Relaxed structures: Si3C

The amount of P in Si3C was varied, by putting it in place of one Si atom (next to 3 C) in cells of 32 and 8 atoms. In each cell the atoms and the lattice relaxed.

Si3C (R-3m), relaxed in PBEsol (VASP):
{"group": "R-3m", "cell": {"a": 3.352, "c": 35.564}, "sites": [["C", "6c", 0, 0, 0.2157], ["Si", "6c", 0, 0, 0.0321], ["Si", "6c", 0, 0, 0.2692], ["Si", "6c", 0, 0, 0.4668]]}

Si3C (R-3m), relaxed in LDA (SIESTA):
{"group": "R-3m", "cell": {"a": 3.344, "c": 35.398}, "sites": [["C", "6c", 0, 0, 0.2157], ["Si", "6c", 0, 0, 0.0322], ["Si", "6c", 0, 0, 0.2694], ["Si", "6c", 0, 0, 0.4669]]}

P substituting for Si (next to 3 C) in Si3C (R-3m), 4.17% P, relaxed in r2SCAN (VASP):
{"group": "R3m", "cell": {"a": 6.885, "c": 34.739}, "sites": [["C", "3a", 0, 0, 0.2843], ["C", "3a", 0, 0, 0.7167], ["C", "9b", 0.0027, 0.5013, 0.7156], ["C", "9b", 0.0136, 0.5068, 0.2839], ["P", "3a", 0, 0, 0.9654], ["Si", "3a", 0, 0, 0.0328], ["Si", "3a", 0, 0, 0.2294], ["Si", "3a", 0, 0, 0.466], ["Si", "3a", 0, 0, 0.5325], ["Si", "3a", 0, 0, 0.7716], ["Si", "9b", 0.0019, 0.501, 0.229], ["Si", "9b", 0.0023, 0.5012, 0.7708], ["Si", "9b", 0.1667, 0.3335, 0.8669], ["Si", "9b", 0.1668, 0.3336, 0.8007], ["Si", "9b", 0.1676, 0.3351, 0.3669], ["Si", "9b", 0.1683, 0.3365, 0.3]]}

P substituting for Si (next to 3 C) in Si3C (R-3m), 4.17% P, relaxed in PBEsol (VASP):
{"group": "R3m", "cell": {"a": 6.774, "c": 35.134}, "sites": [["C", "3a", 0, 0, 0.2158], ["C", "3a", 0, 0, 0.7846], ["C", "9b", 0.0015, 0.5008, 0.2151], ["C", "9b", 0.1672, 0.3345, 0.1179], ["P", "3a", 0, 0, 0.4669], ["Si", "3a", 0, 0, 0.0335], ["Si", "3a", 0, 0, 0.27], ["Si", "3a", 0, 0, 0.5336], ["Si", "3a", 0, 0, 0.7304], ["Si", "3a", 0, 0, 0.9674], ["Si", "9b", 0.0002, 0.5001, 0.2696], ["Si", "9b", 0.001, 0.5005, 0.4667], ["Si", "9b", 0.1669, 0.3339, 0.3007], ["Si", "9b", 0.1672, 0.3343, 0.3659], ["Si", "9b", 0.1673, 0.3346, 0.8665], ["Si", "9b", 0.1677, 0.3354, 0.0635]]}

P substituting for Si (next to 3 C) in Si3C (R-3m), 4.17% P, relaxed in LDA (SIESTA):
{"group": "R3m", "cell": {"a": 6.722, "c": 35.13}, "sites": [["C", "3a", 0, 0, 0.2844], ["C", "3a", 0, 0, 0.7156], ["C", "9b", 0.0049, 0.5025, 0.7154], ["C", "9b", 0.1673, 0.3345, 0.6182], ["P", "3a", 0, 0, 0.0324], ["Si", "3a", 0, 0, 0.2303], ["Si", "3a", 0, 0, 0.4664], ["Si", "3a", 0, 0, 0.5322], ["Si", "3a", 0, 0, 0.7697], ["Si", "3a", 0, 0, 0.9662], ["Si", "9b", 0.0006, 0.5003, 0.5327], ["Si", "9b", 0.0007, 0.5003, 0.2305], ["Si", "9b", 0.001, 0.5005, 0.4677], ["Si", "9b", 0.0012, 0.5006, 0.9669], ["Si", "9b", 0.003, 0.5015, 0.7697], ["Si", "9b", 0.168, 0.3361, 0.3665]]}

P substituting for Si (next to 3 C) in Si3C (R-3m), 16.7% P, relaxed in r2SCAN (VASP):
8
Lattice="-1.7598 3.0481 0 -1.7598 -3.0481 0 -1.7598 1.016 11.1927" pbc="T T T"
Si -3.52 0 1.199
Si -1.76 1.016 2.141
C -1.76 1.016 4.037
P -1.76 -1.016 4.396
Si -3.52 2.032 6.643
C -3.52 0 7.179
Si -3.52 0 9.103
Si -1.76 1.016 10.072

P substituting for Si (next to 3 C) in Si3C (R-3m), 16.7% P, relaxed in PBEsol (VASP):
8
Lattice="-1.748 3.0276 0 -1.748 -3.0276 0 -1.748 1.0092 11.2052" pbc="T T T"
Si -3.496 0 1.197
Si -1.748 1.009 2.17
C -1.748 1.009 4.061
P -1.748 -1.009 4.399
Si -3.496 2.018 6.652
C -3.496 0 7.167
Si -3.496 0 9.088
Si -1.748 1.009 10.087

P substituting for Si (next to 3 C) in Si3C (R-3m), 16.7% P, relaxed in LDA (SIESTA):
8
Lattice="-1.7393 3.0125 0 -1.7393 -3.0125 0 -1.7393 1.0042 11.1779" pbc="T T T"
Si -3.479 0 1.188
Si -1.739 1.004 2.159
C -1.739 1.004 4.047
P -1.739 -1.004 4.396
Si -3.479 2.008 6.644
C -3.479 0 7.15
Si -3.479 0 9.066
Si -1.739 1.004 10.061
